Relaxed structures from a DFT study of Pb on Zr's site in ZrO2 (P42/nmc)

They can include metastable forms and reference structures, such as a clean host or a free molecule. Learned potentials proposed many of the starting structures, and made any amorphous part.

A periodic cell (O40PbZr19), relaxed in r2SCAN:
60
Lattice="3.6008 7.2017 -5.2272 3.6008 7.2017 5.2272 7.2017 -3.6008 -5.2272" pbc="T T T"
O 9.902 2.695 -8.113
O 8.107 4.503 -7.574
Zr 6.302 4.505 -6.537
Zr 9.888 4.493 -6.516
O 6.318 2.712 -5.499
O 9.89 2.686 -5.499
O 6.311 6.301 -5.507
O 9.887 6.307 -5.499
O 13.506 9.899 -5.497
O 8.086 0.901 -4.964
O 4.503 4.494 -4.967
O 8.119 4.497 -4.965
O 8.1 8.106 -4.962
O 11.701 8.097 -4.96
Zr 8.098 -0.904 -3.936
Zr 4.501 2.705 -3.912
Zr 8.104 2.7 -3.921
Zr 4.496 6.292 -3.936
Zr 8.109 6.299 -3.932
Zr 11.698 6.302 -3.909
Zr 8.111 9.909 -3.935
Zr 11.703 9.898 -3.925
O 6.31 -0.899 -2.877
O 2.696 2.696 -2.882
O 6.305 2.717 -2.881
O 9.903 2.685 -2.88
O 6.302 6.22 -2.919
O 9.899 6.297 -2.877
O 9.904 9.907 -2.885
O 6.303 9.979 -2.919
O 4.487 8.096 -2.383
O 8.121 8.102 -2.384
O 4.505 0.907 -2.337
O 8.093 0.918 -2.347
O 4.495 4.483 -2.346
O 8.117 4.485 -2.345
O 11.704 8.101 -2.348
O 8.112 11.721 -2.346
Zr 2.703 0.899 -1.31
Zr 6.301 0.896 -1.307
Zr 2.704 4.495 -1.312
Zr 6.309 4.481 -1.329
Zr 9.909 4.501 -1.307
Pb 6.303 8.099 -1.308
Zr 9.922 8.107 -1.288
Zr 6.3 11.72 -1.327
O 2.695 2.7 -0.279
O 6.306 2.699 -0.27
O 9.921 6.293 -0.272
O 6.307 6.283 -0.235
O 6.302 9.917 -0.235
O 0.902 0.892 0.264
O 4.503 4.504 0.259
O 8.109 4.499 0.269
O 4.426 8.099 0.301
O 8.182 8.1 0.302
Zr 4.505 6.292 1.317
Zr 8.113 6.293 1.316
O 6.311 6.303 2.345
O 4.504 8.094 2.889

A periodic cell (O40PbZr19, charge +2), relaxed in r2SCAN:
60
Lattice="3.6008 7.2017 -5.2272 3.6008 7.2017 5.2272 7.2017 -3.6008 -5.2272" pbc="T T T"
O 9.991 2.928 -8.097
O 7.971 4.497 -7.682
Zr 6.189 4.479 -6.586
Zr 9.593 4.513 -6.496
O 6.312 2.705 -5.531
O 9.855 2.692 -5.457
O 6.25 6.259 -5.518
O 9.787 6.344 -5.484
O 13.533 9.878 -5.505
O 4.478 4.43 -5.059
O 8.084 0.942 -5.049
O 8.061 4.507 -5.022
O 8.027 8.12 -5.035
O 11.706 8.132 -5.028
Zr 8.081 -0.82 -4.03
Zr 4.513 6.198 -4.035
Zr 8.097 9.872 -3.97
Zr 4.533 2.663 -3.933
Zr 8.106 2.71 -3.947
Zr 8.157 6.337 -3.949
Zr 11.796 6.431 -3.868
Zr 11.749 9.965 -3.949
O 6.371 -1.137 -2.883
O 6.311 2.717 -2.883
O 9.864 2.702 -2.854
O 9.972 6.316 -2.897
O 6.249 6.458 -2.895
O 6.229 9.742 -2.88
O 9.913 9.907 -2.938
O 2.765 2.686 -2.835
O 8.27 8.098 -2.492
O 4.534 0.809 -2.404
O 8.069 0.859 -2.436
O 4.53 4.55 -2.437
O 8.09 4.595 -2.415
O 11.817 8.163 -2.438
O 8.009 11.652 -2.44
Zr 2.707 0.884 -1.301
Zr 6.295 0.908 -1.316
Zr 2.792 4.53 -1.303
Zr 6.314 4.512 -1.332
Zr 9.901 4.514 -1.343
Pb 6.563 8.085 -1.342
Zr 10.028 8.118 -1.345
Zr 6.222 11.683 -1.319
O 4.462 8.105 -1.065
O 2.67 2.741 -0.276
O 6.286 2.71 -0.296
O 9.979 6.309 -0.304
O 6.316 6.29 -0.187
O 6.277 9.888 -0.184
O 4.5 4.49 0.191
O 8.146 4.507 0.184
O 8.214 8.078 0.234
O 0.941 0.891 0.389
O 4.368 8.117 0.402
Zr 8.098 6.267 1.317
Zr 4.484 6.187 1.35
O 6.267 6.273 2.359
O 4.513 8.092 2.878

A periodic cell (O40PbZr19, charge -2), relaxed in r2SCAN:
60
Lattice="3.6008 7.2017 -5.2272 3.6008 7.2017 5.2272 7.2017 -3.6008 -5.2272" pbc="T T T"
O 9.86 2.532 -8.118
O 8.167 4.576 -7.568
Zr 6.34 4.523 -6.493
Zr 9.896 4.52 -6.481
O 6.39 2.695 -5.534
O 9.787 2.721 -5.525
O 6.356 6.341 -5.483
O 9.813 6.338 -5.528
O 13.547 9.827 -5.484
O 8.075 8.155 -5.02
O 8.107 0.891 -4.927
O 4.682 4.499 -4.928
O 8.065 4.526 -4.923
O 11.493 8.141 -4.93
Zr 8.086 -0.952 -3.95
Zr 4.427 2.713 -3.882
Zr 8.091 2.708 -3.914
Zr 4.465 6.296 -3.93
Zr 11.677 6.336 -3.907
Zr 8.1 6.367 -3.95
Zr 8.128 9.915 -3.931
Zr 11.697 9.904 -3.915
O 6.295 -0.691 -2.916
O 6.275 2.691 -2.908
O 9.908 2.725 -2.901
O 9.885 6.109 -2.909
O 6.287 6.164 -2.928
O 6.3 10.045 -2.925
O 9.928 10.11 -2.908
O 2.635 2.698 -2.812
O 4.258 8.11 -2.543
O 8.338 8.12 -2.544
O 4.458 0.992 -2.347
O 8.106 1.006 -2.303
O 4.453 4.435 -2.313
O 8.078 4.407 -2.298
O 11.618 8.058 -2.347
O 8.127 11.792 -2.31
Zr 6.267 4.51 -1.361
Zr 6.315 11.705 -1.36
Zr 2.69 0.908 -1.304
Zr 6.277 0.952 -1.343
Zr 2.642 4.494 -1.265
Zr 9.909 4.456 -1.336
Pb 6.297 8.114 -1.306
Zr 9.893 8.088 -1.246
O 2.611 2.675 -0.258
O 6.228 2.782 -0.264
O 9.971 6.273 -0.299
O 6.297 6.065 -0.064
O 6.282 10.143 -0.065
O 0.895 0.855 0.207
O 4.287 4.513 0.304
O 8.29 4.472 0.302
O 4.35 8.108 0.321
O 8.234 8.104 0.321
Zr 4.551 6.299 1.345
Zr 8.1 6.274 1.319
O 6.341 6.327 2.413
O 4.523 8.036 2.878

A periodic cell (O40PbZr19, charge -1, atomic moments summing to 0.9 μB), relaxed in r2SCAN:
60
Lattice="3.6008 7.2017 -5.2272 3.6008 7.2017 5.2272 7.2017 -3.6008 -5.2272" pbc="T T T"
O 9.872 2.61 -8.114
O 8.132 4.542 -7.572
Zr 6.317 4.514 -6.512
Zr 9.886 4.515 -6.497
O 6.356 2.701 -5.511
O 9.827 2.712 -5.51
O 6.329 6.329 -5.492
O 9.851 6.326 -5.51
O 13.524 9.868 -5.489
O 8.093 8.134 -4.99
O 8.103 0.896 -4.944
O 4.596 4.502 -4.946
O 8.077 4.517 -4.944
O 11.589 8.128 -4.946
Zr 8.086 -0.925 -3.942
Zr 4.46 2.712 -3.891
Zr 8.09 2.705 -3.916
Zr 4.472 6.296 -3.927
Zr 8.097 6.337 -3.942
Zr 11.681 6.325 -3.906
Zr 8.108 9.918 -3.927
Zr 11.692 9.907 -3.917
O 6.297 -0.785 -2.889
O 6.28 2.696 -2.89
O 9.902 2.721 -2.889
O 6.29 6.199 -2.92
O 9.886 6.204 -2.886
O 6.291 10.02 -2.92
O 9.911 10.01 -2.887
O 2.663 2.71 -2.843
O 4.356 8.107 -2.471
O 8.226 8.114 -2.469
O 4.47 0.948 -2.341
O 8.097 0.975 -2.322
O 8.086 4.446 -2.324
O 4.471 4.469 -2.324
O 11.652 8.079 -2.345
O 8.111 11.753 -2.324
Zr 2.691 0.907 -1.304
Zr 6.285 0.932 -1.322
Zr 2.665 4.501 -1.284
Zr 6.283 4.502 -1.337
Zr 9.898 4.482 -1.322
Pb 6.289 8.112 -1.302
Zr 9.898 8.099 -1.27
Zr 6.3 11.715 -1.337
O 2.653 2.686 -0.264
O 6.258 2.748 -0.262
O 9.931 6.289 -0.282
O 6.295 6.173 -0.137
O 6.287 10.045 -0.135
O 0.886 0.88 0.236
O 4.383 4.513 0.282
O 8.188 4.487 0.28
O 4.38 8.108 0.314
O 8.199 8.108 0.314
Zr 4.52 6.301 1.337
Zr 8.102 6.289 1.321
O 6.317 6.307 2.384
O 4.511 8.074 2.885

A periodic cell (O40PbZr19, charge +1, atomic moments summing to 0.9 μB), relaxed in r2SCAN:
60
Lattice="3.6008 7.2017 -5.2272 3.6008 7.2017 5.2272 7.2017 -3.6008 -5.2272" pbc="T T T"
O 9.979 2.915 -8.096
O 7.976 4.52 -7.699
Zr 6.201 4.481 -6.575
Zr 9.577 4.521 -6.495
O 6.335 2.69 -5.56
O 9.824 2.707 -5.464
O 6.255 6.271 -5.516
O 9.761 6.358 -5.491
O 13.564 9.849 -5.506
O 4.548 4.419 -5.054
O 8.01 8.136 -5.059
O 8.09 0.945 -5.045
O 8.045 4.511 -5.028
O 11.648 8.154 -5.03
Zr 8.092 -0.811 -4.023
Zr 4.52 6.173 -4.028
Zr 8.161 6.348 -3.953
Zr 8.108 9.883 -3.976
Zr 11.755 9.97 -3.953
Zr 4.509 2.655 -3.934
Zr 8.101 2.718 -3.948
Zr 11.794 6.448 -3.873
O 9.921 9.976 -2.955
O 6.375 -1.13 -2.887
O 6.293 2.723 -2.906
O 9.862 2.693 -2.871
O 9.973 6.238 -2.906
O 6.278 6.297 -2.911
O 6.264 9.902 -2.903
O 2.745 2.658 -2.823
O 8.345 8.095 -2.586
O 4.53 0.818 -2.408
O 8.046 0.884 -2.429
O 4.486 4.527 -2.43
O 8.102 4.539 -2.413
O 11.791 8.154 -2.446
O 8.038 11.706 -2.423
Zr 6.301 4.533 -1.367
Zr 2.712 0.88 -1.302
Zr 6.282 0.932 -1.314
Zr 2.761 4.531 -1.282
Zr 9.897 4.488 -1.35
Pb 6.568 8.08 -1.342
Zr 10.011 8.098 -1.343
Zr 6.222 11.667 -1.343
O 4.408 8.137 -1.044
O 2.636 2.731 -0.29
O 6.257 2.737 -0.31
O 10.022 6.292 -0.324
O 6.31 6.189 -0.122
O 6.264 9.984 -0.126
O 4.427 4.495 0.199
O 8.207 4.493 0.175
O 8.279 8.065 0.257
O 4.365 8.124 0.423
O 0.968 0.881 0.473
Zr 8.097 6.255 1.313
Zr 4.508 6.191 1.364
O 6.288 6.302 2.38
O 4.515 8.049 2.906

A periodic cell (O40PbZr19, charge +2), relaxed in r2SCAN:
60
Lattice="3.6008 7.2017 -5.2272 3.6008 7.2017 5.2272 7.2017 -3.6008 -5.2272" pbc="T T T"
O 9.858 2.727 -8.129
O 8.036 4.467 -7.647
Zr 9.8 4.45 -6.629
Zr 6.269 4.465 -6.532
O 6.313 2.683 -5.484
O 10.175 2.75 -5.503
O 10.155 6.173 -5.479
O 13.477 9.932 -5.497
O 6.291 6.226 -5.448
O 8.208 0.916 -5.015
O 4.403 4.45 -5.019
O 8.162 4.444 -5.038
O 8.163 7.96 -5.027
O 11.71 8.198 -5.047
Zr 8.107 9.758 -3.96
Zr 11.666 9.984 -3.966
Zr 8.099 -0.92 -3.943
Zr 4.466 2.694 -3.91
Zr 8.08 2.669 -3.907
Zr 8.109 6.185 -3.893
Zr 4.466 6.272 -3.945
Zr 11.707 6.568 -3.861
O 6.259 -0.959 -2.875
O 9.869 2.592 -2.852
O 6.283 2.717 -2.887
O 6.309 6.227 -2.895
O 6.31 9.92 -2.906
O 9.888 9.856 -2.896
O 2.712 2.734 -2.812
O 9.895 6.291 -2.826
O 8.061 0.837 -2.411
O 4.523 0.874 -2.378
O 4.487 4.53 -2.407
O 8.089 4.467 -2.398
O 8.129 8.066 -2.428
O 11.707 8.116 -2.388
O 8.098 11.649 -2.39
O 4.472 8.082 -2.346
Pb 6.329 8.084 -1.356
Zr 2.806 0.816 -1.255
Zr 6.339 0.807 -1.304
Zr 2.735 4.454 -1.293
Zr 6.25 4.464 -1.343
Zr 9.911 8.103 -1.309
Zr 6.253 11.716 -1.328
Zr 9.793 4.541 -1.247
O 2.727 2.617 -0.253
O 6.305 2.656 -0.298
O 6.11 6.313 -0.191
O 9.936 6.328 -0.23
O 6.107 9.847 -0.197
O 0.897 0.874 0.217
O 4.502 4.336 0.175
O 8.054 4.573 0.192
O 8.108 8.105 0.242
Zr 8.056 6.351 1.332
Zr 4.48 5.977 1.35
O 4.508 8.074 1.459
O 6.291 6.273 2.42
O 4.497 8.077 2.941

A periodic cell (O40PbZr19, charge +1, atomic moments summing to 0.9 μB), relaxed in r2SCAN:
60
Lattice="3.6008 7.2017 -5.2272 3.6008 7.2017 5.2272 7.2017 -3.6008 -5.2272" pbc="T T T"
O 9.834 2.636 -8.125
O 8.056 4.469 -7.641
Zr 9.822 4.467 -6.659
Zr 6.272 4.475 -6.503
O 6.353 2.673 -5.491
O 10.25 2.794 -5.541
O 10.229 6.159 -5.535
O 13.509 9.887 -5.501
O 6.317 6.254 -5.426
O 8.264 0.939 -4.997
O 4.522 4.465 -5.003
O 8.165 4.457 -5.027
O 8.189 7.951 -5.031
O 11.639 8.22 -5.037
Zr 8.099 -0.936 -3.969
Zr 4.449 6.292 -3.956
Zr 4.433 2.708 -3.896
Zr 8.056 2.68 -3.898
Zr 8.053 6.19 -3.865
Zr 11.695 6.578 -3.861
Zr 8.085 9.742 -3.944
Zr 11.648 9.979 -3.948
O 6.248 -0.886 -2.898
O 6.275 2.676 -2.884
O 9.871 2.652 -2.873
O 6.27 6.178 -2.885
O 9.88 6.227 -2.859
O 9.87 9.902 -2.888
O 6.293 9.964 -2.905
O 2.688 2.748 -2.771
O 4.38 8.085 -2.543
O 4.494 0.893 -2.374
O 8.074 0.868 -2.4
O 4.477 4.489 -2.39
O 8.061 4.453 -2.377
O 8.128 8.054 -2.45
O 11.658 8.098 -2.376
O 8.09 11.676 -2.366
Zr 2.796 0.821 -1.255
Zr 6.33 0.823 -1.324
Zr 2.714 4.465 -1.281
Zr 6.232 4.457 -1.337
Zr 9.813 4.518 -1.271
Pb 6.243 8.086 -1.293
Zr 9.856 8.106 -1.312
Zr 6.253 11.703 -1.335
O 6.271 2.684 -0.283
O 9.977 6.332 -0.271
O 2.702 2.589 -0.231
O 6.19 6.155 -0.099
O 6.188 10 -0.101
O 0.873 0.859 0.126
O 4.414 4.324 0.202
O 8.165 4.539 0.21
O 8.154 8.105 0.273
Zr 8.034 6.338 1.325
Zr 4.488 5.976 1.355
O 4.596 8.078 1.394
O 6.3 6.256 2.459
O 4.524 8.065 2.889

A periodic cell (O96PbZr47), relaxed in r2SCAN:
144
Lattice="0 -7.2017 10.4544 7.2017 -10.8025 0 7.2017 10.8025 0" pbc="T T T"
O 4.503 -6.304 0.27
O 8.1 -6.292 0.261
O 4.501 -2.71 0.26
O 8.099 -2.7 0.28
O 11.706 -2.7 0.28
O 0.902 0.902 0.263
O 4.501 0.899 0.262
O 8.099 0.899 0.275
O 11.707 0.899 0.275
O 4.503 4.508 0.263
O 8.101 4.498 0.27
O 8.103 8.094 0.261
Zr 8.098 -8.091 1.289
Zr 4.504 -4.504 1.304
Zr 8.1 -4.5 1.309
Zr 11.705 -4.501 1.31
Zr 0.896 -0.909 1.29
Zr 4.507 -0.911 1.289
Zr 8.101 -0.901 1.312
Zr 11.705 -0.9 1.312
Zr 4.506 2.709 1.29
Zr 8.101 2.699 1.308
Zr 11.704 2.7 1.307
Zr 8.1 6.298 1.304
O 6.304 -8.103 2.34
O 9.903 -8.015 2.301
O 2.701 -4.498 2.341
O 6.301 -4.501 2.34
O 9.903 -4.506 2.349
O 2.702 -0.988 2.299
O 6.3 -0.899 2.342
O 9.903 -0.902 2.348
O 13.506 -0.897 2.343
O 6.3 2.696 2.341
O 9.903 2.7 2.342
O 6.303 6.301 2.341
O 8.082 -9.901 2.849
O 4.522 0.898 2.849
O 4.501 -6.302 2.881
O 8.093 -6.285 2.889
O 0.891 -2.717 2.884
O 4.511 -2.718 2.885
O 8.103 -2.701 2.888
O 11.702 -2.702 2.887
O 8.106 0.9 2.888
O 11.699 0.9 2.888
O 4.512 4.515 2.887
O 8.104 4.5 2.881
Zr 6.284 -9.901 3.939
Zr 2.702 -6.304 3.918
Zr 6.298 -6.298 3.92
Zr 9.904 -6.285 3.904
Zr 2.701 -2.718 3.9
Zr 6.305 -2.705 3.921
Zr 9.903 -2.699 3.924
Zr 13.501 -2.704 3.92
Pb 2.701 0.9 3.921
Zr 6.32 0.899 3.939
Zr 9.903 0.899 3.921
Zr 6.307 4.503 3.919
O 2.701 -4.503 4.947
O 6.281 -11.713 4.954
O 6.284 -8.091 4.955
O 9.907 -8.083 4.996
O 6.303 -4.502 4.959
O 9.902 -4.501 4.955
O 13.504 -4.502 4.959
O 2.698 -0.92 4.993
O 6.32 -0.912 4.956
O 9.902 -0.9 4.958
O 6.322 2.71 4.953
O 9.904 2.699 4.952
O 4.504 -9.903 5.495
O 8.012 -9.902 5.539
O 4.495 -6.296 5.495
O 8.104 -6.306 5.501
O 11.703 -6.306 5.502
O 0.901 -2.697 5.497
O 4.499 -2.697 5.497
O 8.108 -2.706 5.501
O 11.696 -2.707 5.502
O 4.592 0.9 5.54
O 8.1 0.899 5.494
O 8.11 4.506 5.495
Zr 8.091 -11.708 6.55
Zr 4.5 -8.097 6.529
Zr 0.9 -4.498 6.53
Zr 4.502 -4.497 6.529
Zr 8.103 -4.507 6.535
Zr 11.702 -4.506 6.536
Zr 4.51 -0.906 6.55
Zr 8.105 -0.905 6.533
Zr 11.7 -0.905 6.533
Zr 8.105 2.705 6.529
Zr 8.094 -8.098 6.553
Zr 11.714 -8.099 6.553
O 6.292 -11.706 7.579
O 9.901 -11.702 7.576
O 2.702 -8.099 7.56
O 6.293 -8.099 7.578
O 9.904 -8.102 7.58
O 2.701 -4.494 7.559
O 6.302 -4.501 7.569
O 9.903 -4.508 7.571
O 13.504 -4.501 7.569
O 6.311 -0.903 7.579
O 9.903 -0.905 7.569
O 6.314 2.704 7.579
O 8.098 -13.501 8.11
O 4.5 -9.902 8.105
O 8.101 -9.903 8.131
O 0.902 -6.298 8.103
O 4.501 -6.298 8.103
O 8.099 -6.304 8.119
O 11.707 -6.305 8.119
O 4.505 -2.698 8.11
O 8.104 -2.705 8.112
O 11.701 -2.704 8.111
O 4.503 0.899 8.132
O 8.104 0.9 8.105
Zr 6.298 -13.502 9.147
Zr 2.701 -9.907 9.139
Zr 2.701 -6.299 9.136
Zr 6.296 -6.301 9.149
Zr 2.702 -2.693 9.142
Zr 6.305 -2.699 9.148
Zr 9.903 -2.704 9.148
Zr 6.296 -9.904 9.15
Zr 9.903 -9.902 9.16
Zr 9.903 -6.305 9.152
Zr 13.511 -6.301 9.15
Zr 6.309 0.898 9.151
O 6.304 -15.301 10.182
O 6.301 -11.704 10.188
O 9.902 -11.702 10.191
O 2.701 -8.102 10.162
O 6.3 -8.104 10.185
O 9.903 -8.102 10.194
O 13.507 -8.104 10.186
O 2.702 -4.499 10.163
O 6.3 -4.5 10.182
O 9.903 -4.504 10.185
O 6.303 -0.902 10.188
O 9.903 -0.903 10.181

A periodic cell (O96PbZr47, charge +2), relaxed in r2SCAN:
144
Lattice="0 -7.2017 10.4544 7.2017 -10.8025 0 7.2017 10.8025 0" pbc="T T T"
O 4.493 -6.307 0.247
O 8.094 -6.307 0.248
O 4.516 -2.718 0.238
O 8.094 -2.715 0.17
O 4.508 0.898 0.243
O 8.096 0.882 0.243
O 11.69 0.895 0.244
O 4.502 4.502 0.241
O 8.096 4.495 0.246
O 8.098 8.1 0.244
O 11.676 -2.713 0.257
O 0.888 0.894 0.329
Zr 8.095 -8.081 1.326
Zr 4.504 -4.521 1.319
Zr 8.095 -4.511 1.284
Zr 11.705 -4.521 1.328
Zr 0.894 -0.922 1.332
Zr 4.506 -0.907 1.288
Zr 8.09 -0.923 1.267
Zr 11.683 -0.902 1.302
Zr 4.507 2.707 1.28
Zr 8.092 2.689 1.276
Zr 11.683 2.701 1.283
Zr 8.096 6.292 1.296
O 9.922 -8.032 2.325
O 2.69 -4.486 2.342
O 6.308 -4.529 2.341
O 2.714 -0.974 2.324
O 6.306 -0.914 2.332
O 9.878 -0.924 2.339
O 6.3 2.7 2.332
O 9.886 2.706 2.332
O 6.31 6.32 2.346
O 6.266 -8.14 2.353
O 9.889 -4.527 2.353
O 13.475 -0.873 2.358
O 8.098 -2.719 2.825
O 4.54 0.886 2.822
O 11.643 0.883 2.837
O 4.502 -6.308 2.862
O 8.09 -6.325 2.864
O 0.889 -2.689 2.867
O 4.507 -2.726 2.86
O 11.706 -2.699 2.871
O 8.095 0.894 2.859
O 4.513 4.527 2.865
O 8.101 4.505 2.863
O 8.08 -9.907 2.976
Zr 6.193 -9.908 3.867
Zr 2.7 -6.347 3.89
Zr 6.305 -6.302 3.921
Zr 9.904 -6.264 3.902
Zr 2.704 -2.756 3.899
Zr 6.301 -2.69 3.882
Zr 9.896 -2.672 3.879
Zr 13.509 -2.713 3.927
Pb 2.755 0.892 3.911
Zr 6.327 0.893 3.924
Zr 9.861 0.89 3.906
Zr 6.305 4.477 3.897
O 2.809 -4.58 4.936
O 6.217 -4.458 4.938
O 10.005 -4.432 4.941
O 6.58 -11.642 4.967
O 6.571 -8.173 4.964
O 9.702 -8.114 5.022
O 13.424 -4.559 4.95
O 2.506 -0.907 5.026
O 6.287 -0.904 4.955
O 9.934 -0.891 4.962
O 6.287 2.691 4.96
O 9.938 2.671 4.958
O 8.114 -6.125 5.435
O 0.914 -2.893 5.443
O 8.105 -2.671 5.441
O 4.598 -9.911 5.462
O 4.63 -6.382 5.488
O 11.597 -6.355 5.49
O 4.402 -2.661 5.483
O 11.839 -2.633 5.496
O 4.494 0.895 5.511
O 8.096 0.894 5.469
O 8.113 4.456 5.472
Zr 4.5 -4.516 6.491
Zr 11.704 -4.499 6.498
Zr 8.089 -0.894 6.528
Zr 8.089 2.674 6.54
Zr 8.097 -12.02 6.584
Zr 4.494 -8.123 6.558
Zr 11.693 -8.104 6.565
Zr 8.096 -7.796 6.581
Zr 0.894 -4.625 6.568
Zr 8.101 -4.388 6.552
Zr 4.487 -0.914 6.559
Zr 11.695 -0.89 6.561
O 8.122 -9.908 6.658
O 9.911 -11.75 7.635
O 6.288 -11.736 7.619
O 2.695 -8.114 7.563
O 6.286 -8.077 7.611
O 9.911 -8.056 7.627
O 2.694 -4.519 7.557
O 6.305 -4.504 7.553
O 9.894 -4.498 7.557
O 13.507 -4.51 7.572
O 6.293 -0.909 7.569
O 9.896 -0.902 7.565
O 6.296 2.696 7.579
O 8.097 -13.533 8.095
O 4.469 -9.912 8.09
O 8.107 -9.907 8.131
O 0.893 -6.325 8.123
O 4.479 -6.292 8.091
O 8.095 -6.285 8.09
O 11.719 -6.276 8.098
O 4.511 -2.737 8.091
O 8.097 -2.687 8.079
O 11.684 -2.725 8.095
O 4.517 0.897 8.112
O 8.092 0.891 8.082
Zr 6.262 -6.311 9.144
Zr 9.931 -6.315 9.146
Zr 6.298 -2.704 9.142
Zr 9.897 -2.71 9.143
Zr 6.264 -13.517 9.154
Zr 2.662 -9.91 9.157
Zr 6.184 -9.925 9.196
Zr 10.013 -9.921 9.212
Zr 2.703 -6.302 9.154
Zr 13.492 -6.306 9.171
Zr 2.73 -2.708 9.154
Zr 6.322 0.895 9.16
O 6.291 -15.31 10.196
O 6.279 -11.718 10.207
O 9.916 -11.717 10.218
O 2.702 -8.109 10.178
O 6.277 -8.115 10.193
O 9.918 -8.111 10.207
O 13.487 -8.117 10.198
O 2.696 -4.512 10.181
O 6.3 -4.504 10.171
O 9.896 -4.506 10.177
O 6.295 -0.903 10.187
O 9.896 -0.906 10.182

A periodic cell (O96PbZr47, charge -2), relaxed in r2SCAN:
144
Lattice="0 -7.2017 10.4544 7.2017 -10.8025 0 7.2017 10.8025 0" pbc="T T T"
O 0.938 0.889 0.17
O 4.462 0.902 0.171
O 4.511 -6.298 0.256
O 8.08 -6.303 0.274
O 4.516 -2.702 0.256
O 8.113 -2.703 0.293
O 11.685 -2.707 0.294
O 8.105 0.901 0.275
O 11.693 0.904 0.274
O 4.516 4.5 0.271
O 8.092 4.509 0.257
O 8.091 8.1 0.254
Zr 8.077 -8.137 1.276
Zr 4.504 -4.493 1.306
Zr 8.113 -4.514 1.328
Zr 11.693 -4.512 1.33
Zr 0.869 -0.881 1.28
Zr 4.527 -0.874 1.275
Zr 8.118 -0.905 1.319
Zr 11.683 -0.904 1.316
Zr 4.526 2.672 1.284
Zr 8.109 2.716 1.3
Zr 11.695 2.715 1.301
Zr 8.097 6.309 1.305
O 6.272 -7.953 2.306
O 9.9 -7.969 2.264
O 2.698 -4.48 2.312
O 6.301 -4.499 2.326
O 2.699 -1.033 2.254
O 6.33 -1.047 2.311
O 13.472 -1.043 2.311
O 9.902 2.691 2.333
O 6.329 2.847 2.306
O 6.302 6.301 2.326
O 9.903 -4.518 2.363
O 9.901 -0.885 2.373
O 7.866 -9.901 2.666
O 4.735 0.897 2.667
O 4.465 -6.25 2.871
O 8.098 -6.261 2.914
O 0.892 -2.733 2.901
O 4.505 -2.738 2.9
O 8.139 -2.749 2.906
O 11.666 -2.749 2.905
O 8.086 0.901 2.868
O 11.717 0.903 2.868
O 4.504 4.535 2.914
O 8.136 4.548 2.869
Zr 6.279 -9.905 3.927
Zr 2.699 -6.256 3.919
Zr 6.285 -6.298 3.909
Zr 9.9 -6.325 3.896
Zr 2.701 -2.678 3.878
Zr 6.31 -2.705 3.914
Zr 13.491 -2.703 3.917
Pb 2.701 0.898 3.914
Zr 6.321 0.896 3.928
Zr 9.902 0.895 3.935
Zr 6.317 4.504 3.912
Zr 9.903 -2.75 3.957
O 6.167 -11.695 4.921
O 6.182 -8.109 4.917
O 6.305 -4.503 4.94
O 13.5 -4.501 4.938
O 6.424 -0.897 4.924
O 9.902 -0.93 4.947
O 6.429 2.692 4.913
O 9.896 2.734 4.916
O 9.902 -4.575 4.992
O 2.699 -4.433 4.953
O 9.904 -7.895 5.188
O 2.701 -1.118 5.184
O 7.933 -13.483 5.522
O 4.402 -9.901 5.505
O 4.469 -6.266 5.477
O 7.941 -6.321 5.527
O 11.87 -6.321 5.53
O 4.665 -2.684 5.519
O 8.137 -2.736 5.519
O 11.667 -2.737 5.519
O 8.196 0.897 5.504
O 8.129 4.54 5.477
O 7.93 -9.906 5.564
O 4.673 0.899 5.566
Zr 4.5 -8.081 6.497
Zr 0.888 -4.476 6.515
Zr 4.512 -4.478 6.513
Zr 8.097 -4.533 6.534
Zr 11.709 -4.532 6.534
Zr 8.105 -0.911 6.516
Zr 11.701 -0.909 6.515
Zr 8.101 2.721 6.494
Zr 8.136 -11.708 6.573
Zr 8.131 -8.103 6.568
Zr 11.664 -8.101 6.573
Zr 4.474 -0.907 6.567
O 2.7 -8.083 7.534
O 2.701 -4.483 7.54
O 6.289 -11.72 7.565
O 6.286 -8.088 7.557
O 6.299 -4.496 7.571
O 9.903 -4.521 7.579
O 13.504 -4.499 7.572
O 6.314 -0.912 7.568
O 9.901 -0.92 7.566
O 6.316 2.715 7.554
O 9.906 -11.636 7.672
O 9.896 -8.158 7.678
O 8.12 -13.484 8.119
O 4.498 -9.905 8.097
O 0.896 -6.29 8.056
O 4.504 -6.288 8.055
O 8.113 -6.315 8.122
O 11.686 -6.323 8.123
O 4.487 -2.682 8.117
O 8.1 -2.714 8.116
O 11.704 -2.714 8.118
O 8.105 0.9 8.097
O 8.089 -9.905 8.155
O 4.512 0.91 8.155
Zr 6.302 -13.497 9.149
Zr 2.701 -9.904 9.132
Zr 6.282 -9.904 9.145
Zr 2.699 -6.306 9.1
Zr 6.281 -6.305 9.113
Zr 13.521 -6.313 9.112
Zr 6.303 -2.693 9.146
Zr 9.902 -2.695 9.129
Zr 6.32 0.896 9.141
Zr 9.901 -9.909 9.191
Zr 9.899 -6.304 9.189
Zr 2.703 -2.698 9.181
O 2.711 -8.107 10.129
O 2.691 -4.503 10.146
O 6.311 -15.325 10.164
O 6.303 -11.699 10.172
O 9.897 -11.719 10.24
O 6.293 -8.088 10.168
O 9.904 -8.097 10.239
O 13.502 -8.094 10.17
O 6.295 -4.515 10.166
O 9.897 -4.49 10.184
O 6.297 -0.896 10.174
O 9.905 -0.898 10.168
